Relaxed structures: In3Al3P2Sb4

In In3Al3P2Sb4, one P atom in 6 (next to 4 In) was replaced by N, As or Se. All runs used one cell of 36 atoms, in which the atoms and the lattice relaxed.

N substituting for P (next to 4 In) in In3Al3P2Sb4 (P3m1), 1 in 6, relaxed in PBE (VASP):
{"group": "P31m", "cell": {"a": 7.511, "c": 21.445}, "sites": [["Al", "1a", 0, 0, 0.6584], ["Al", "2b", "1/3", "2/3", 0.6577], ["Al", "3c", 0, 0.3338, 0.519], ["Al", "3c", 0, 0.6654, 0.8276], ["In", "1a", 0, 0, 0.139], ["In", "2b", "1/3", "2/3", 0.1541], ["In", "3c", 0, 0.2968, 0.0049], ["In", "3c", 0, 0.6712, 0.3376], ["N", "1a", 0, 0, 0.036], ["P", "1a", 0, 0, 0.5465], ["P", "2b", "1/3", "2/3", 0.0357], ["P", "2b", "1/3", "2/3", 0.5463], ["Sb", "3c", 0, 0.3298, 0.8709], ["Sb", "3c", 0, 0.3365, 0.3929], ["Sb", "3c", 0, 0.6654, 0.7021], ["Sb", "3c", 0, 0.677, 0.2057]]}

As substituting for P (next to 4 In) in In3Al3P2Sb4 (P3m1), 1 in 6, relaxed in PBE (VASP):
{"group": "P31m", "cell": {"a": 7.598, "c": 21.625}, "sites": [["Al", "1a", 0, 0, 0.6568], ["Al", "2b", "1/3", "2/3", 0.6569], ["Al", "3c", 0, 0.3332, 0.5189], ["Al", "3c", 0, 0.6669, 0.8241], ["As", "1a", 0, 0, 0.0367], ["In", "1a", 0, 0, 0.1592], ["In", "2b", "1/3", "2/3", 0.1556], ["In", "3c", 0, 0.3411, 0.9987], ["In", "3c", 0, 0.6653, 0.3414], ["P", "1a", 0, 0, 0.5464], ["P", "2b", "1/3", "2/3", 0.0367], ["P", "2b", "1/3", "2/3", 0.5465], ["Sb", "3c", 0, 0.3323, 0.3943], ["Sb", "3c", 0, 0.3341, 0.8659], ["Sb", "3c", 0, 0.6643, 0.2103], ["Sb", "3c", 0, 0.6669, 0.6995]]}

Se substituting for P (next to 4 In) in In3Al3P2Sb4 (P3m1), 1 in 6, relaxed in PBE (VASP):
{"group": "P31m", "cell": {"a": 7.639, "c": 21.589}, "sites": [["Al", "1a", 0, 0, 0.6559], ["Al", "2b", "1/3", "2/3", 0.6563], ["Al", "3c", 0, 0.3334, 0.5191], ["Al", "3c", 0, 0.6662, 0.8233], ["In", "1a", 0, 0, 0.1633], ["In", "2b", "1/3", "2/3", 0.1574], ["In", "3c", 0, 0.3541, 0.9974], ["In", "3c", 0, 0.6656, 0.3429], ["P", "1a", 0, 0, 0.5455], ["P", "2b", "1/3", "2/3", 0.0379], ["P", "2b", "1/3", "2/3", 0.5459], ["Sb", "3c", 0, 0.3326, 0.3943], ["Sb", "3c", 0, 0.3334, 0.865], ["Sb", "3c", 0, 0.6626, 0.2106], ["Sb", "3c", 0, 0.667, 0.6988], ["Se", "1a", 0, 0, 0.0362]]}
